Orthorhombic EuPtSn from first principles

The starting structure is Materials Project mp-608517.

Method
VASP relaxed the atoms and the lattice in PBE+U, with PBE PAW potentials (Sn_d, Eu, Pt), a 520 eV cutoff, Gaussian smearing of 0.1 eV, U = 6 eV on Eu f and 4×6×3 k-points along the computed cell's own vectors. The spins are collinear and spin–orbit coupling is left out, so no moment has an orbital part. An atom's moment is the part within a sphere round it, so the atoms' moments needn't add up to the cell's. In a test, a search of spin orders like the one below ended with antiparallel spins for three in four known antiferromagnets, and with parallel ones for seven in eight ferromagnets.

Computing times, on virtual CPUs of a shared Intel Xeon server
Method | k-points | Work | Runs | Total CPU time
PBE+U (VASP) | 4×6×3 | 1 cell of 12 atoms, relaxed | 6 | 38 h
A total includes any relaxation, mostly from another method's geometry, and further runs for band edges, spin states, other properties or references, whose cells and meshes can differ.

The PBE+U formation energy is against the pure elements, each relaxed by the same method, and has no fitted corrections. In a test on known compounds, such values lay typically 0.05 eV per atom from measured enthalpies, and over 0.18 in one case of ten. It doesn't show whether the crystal is stable against other compounds.

Structure
The crystal is orthorhombic (Pnma). Its 12-atom cell in fractional coordinates:
a, b, c = 7.64, 4.734, 8.094 Å; α, β, γ = 90°, 90°, 90°
Sn 0.8372 0.25 0.0744
Sn 0.1628 0.75 0.9256
Sn 0.6628 0.75 0.5744
Sn 0.3372 0.25 0.4256
Eu 0.9776 0.25 0.683
Eu 0.5224 0.75 0.183
Eu 0.0224 0.75 0.317
Eu 0.4776 0.25 0.817
Pt 0.2043 0.25 0.1069
Pt 0.7957 0.75 0.8931
Pt 0.2957 0.75 0.6069
Pt 0.7043 0.25 0.3931

Spin moments in μB, in the same order of atoms:
PBE+U: 0.00 0.00 0.00 0.00 6.73 6.73 6.73 6.73 −0.02 −0.02 −0.02 −0.02

Results
Property | Method and value
Net spin moment of the 12-atom cell | PBE+U gives 28.51 μB
Formation energy | PBE+U gives −0.872 eV/atom
Volume | PBE+U gives 24.40 Å³ per atom

In PBE+U the state given has parallel spins, and no gap or one of under 0.1 eV. Its spins started with sizes of 7 μB on Eu. The crystal was first relaxed from a start with parallel spins, and two other patterns of signs were then tried at that geometry. The first state is the one given. The nearest other had antiparallel spins that cancel, and lay 3 meV per atom of Eu above it. So small a difference leaves the true order open. The relaxation kept the symmetry of the atoms and their starting spins. Any distortions of under 0.02 Å were then averaged out.